Relaxed structures: Hf4AlN3

In Hf4AlN3, every Al atom was replaced by Si, V or Ga. Each began in the structure of Hf4AlN3, and the atoms and the lattice relaxed within its symmetry.

Hf4SiN3 (P63/mmc), relaxed in PBEsol (VASP):
{"group": "P6_3/mmc", "cell": {"a": 3.179, "c": 23.582}, "sites": [["Hf", "4e", 0, 0, 0.1633], ["Hf", "4f", "1/3", "2/3", 0.0559], ["N", "2a", 0, 0, 0], ["N", "4f", "1/3", "2/3", 0.6094], ["Si", "2c", "1/3", "2/3", 0.25]]}

Hf4VN3 (P63/mmc), held on the lattice of Hf4AlN3, spin-polarized, relaxed in PBEsol (VASP):
{"group": "P6_3/mmc", "cell": {"a": 3.165, "c": 24.595}, "sites": [["Hf", "4e", 0, 0, 0.1601], ["Hf", "4f", "1/3", "2/3", 0.0538], ["N", "2a", 0, 0, 0], ["N", "4f", "1/3", "2/3", 0.6054], ["V", "2c", "1/3", "2/3", 0.25]]}
